Relaxed structures: TiNi2Al3

In TiNi2Al3, every Ti atom was replaced by Nb, Ta or Pt. Each began in the structure of TiNi2Al3, and the atoms and the lattice relaxed within its symmetry.

TiNi2Al3 (P4/mmm), relaxed in GAM (VASP):
{"group": "P4/mmm", "cell": {"a": 2.873, "c": 9.659}, "sites": [["Al", "1d", 0.5, 0.5, 0.5], ["Al", "2h", 0.5, 0.5, 0.1994], ["Ni", "2g", 0, 0, 0.3501], ["Ti", "1a", 0, 0, 0]]}

TiNi2Al3 (P4/mmm), relaxed in MS2 (VASP):
{"group": "P4/mmm", "cell": {"a": 2.85, "c": 9.659}, "sites": [["Al", "1d", 0.5, 0.5, 0.5], ["Al", "2h", 0.5, 0.5, 0.2033], ["Ni", "2g", 0, 0, 0.353], ["Ti", "1a", 0, 0, 0]]}

TiNi2Al3 (P4/mmm), relaxed in vdW-DF (SIESTA):
{"group": "P4/mmm", "cell": {"a": 2.911, "c": 9.931}, "sites": [["Al", "1d", 0.5, 0.5, 0.5], ["Al", "2h", 0.5, 0.5, 0.2009], ["Ni", "2g", 0, 0, 0.3512], ["Ti", "1a", 0, 0, 0]]}

NbNi2Al3 (P4/mmm), relaxed in GAM (VASP):
{"group": "P4/mmm", "cell": {"a": 2.88, "c": 9.764}, "sites": [["Al", "1d", 0.5, 0.5, 0.5], ["Al", "2h", 0.5, 0.5, 0.2042], ["Nb", "1a", 0, 0, 0], ["Ni", "2g", 0, 0, 0.3505]]}

NbNi2Al3 (P4/mmm), relaxed in MS2 (VASP):
{"group": "P4/mmm", "cell": {"a": 2.858, "c": 9.755}, "sites": [["Al", "1d", 0.5, 0.5, 0.5], ["Al", "2h", 0.5, 0.5, 0.2079], ["Nb", "1a", 0, 0, 0], ["Ni", "2g", 0, 0, 0.3523]]}

NbNi2Al3 (P4/mmm), relaxed in vdW-DF (SIESTA):
{"group": "P4/mmm", "cell": {"a": 2.91, "c": 10.033}, "sites": [["Al", "1d", 0.5, 0.5, 0.5], ["Al", "2h", 0.5, 0.5, 0.2046], ["Nb", "1a", 0, 0, 0], ["Ni", "2g", 0, 0, 0.3504]]}

TaNi2Al3 (P4/mmm), relaxed in GAM (VASP):
{"group": "P4/mmm", "cell": {"a": 2.873, "c": 9.792}, "sites": [["Al", "1d", 0.5, 0.5, 0.5], ["Al", "2h", 0.5, 0.5, 0.2034], ["Ni", "2g", 0, 0, 0.3506], ["Ta", "1a", 0, 0, 0]]}

TaNi2Al3 (P4/mmm), relaxed in MS2 (VASP):
{"group": "P4/mmm", "cell": {"a": 2.841, "c": 9.8}, "sites": [["Al", "1d", 0.5, 0.5, 0.5], ["Al", "2h", 0.5, 0.5, 0.2062], ["Ni", "2g", 0, 0, 0.352], ["Ta", "1a", 0, 0, 0]]}

TaNi2Al3 (P4/mmm), relaxed in vdW-DF (SIESTA):
{"group": "P4/mmm", "cell": {"a": 2.9, "c": 10.062}, "sites": [["Al", "1d", 0.5, 0.5, 0.5], ["Al", "2h", 0.5, 0.5, 0.2037], ["Ni", "2g", 0, 0, 0.3503], ["Ta", "1a", 0, 0, 0]]}

PtNi2Al3 (P4/mmm), relaxed in GAM (VASP):
{"group": "P4/mmm", "cell": {"a": 2.968, "c": 8.819}, "sites": [["Al", "1d", 0.5, 0.5, 0.5], ["Al", "2h", 0.5, 0.5, 0.1844], ["Ni", "2g", 0, 0, 0.3392], ["Pt", "1a", 0, 0, 0]]}

PtNi2Al3 (P4/mmm), relaxed in MS2 (VASP):
{"group": "P4/mmm", "cell": {"a": 2.903, "c": 8.923}, "sites": [["Al", "1d", 0.5, 0.5, 0.5], ["Al", "2h", 0.5, 0.5, 0.1853], ["Ni", "2g", 0, 0, 0.3411], ["Pt", "1a", 0, 0, 0]]}

PtNi2Al3 (P4/mmm), relaxed in vdW-DF (SIESTA):
{"group": "P4/mmm", "cell": {"a": 3.016, "c": 8.955}, "sites": [["Al", "1d", 0.5, 0.5, 0.5], ["Al", "2h", 0.5, 0.5, 0.1838], ["Ni", "2g", 0, 0, 0.34], ["Pt", "1a", 0, 0, 0]]}
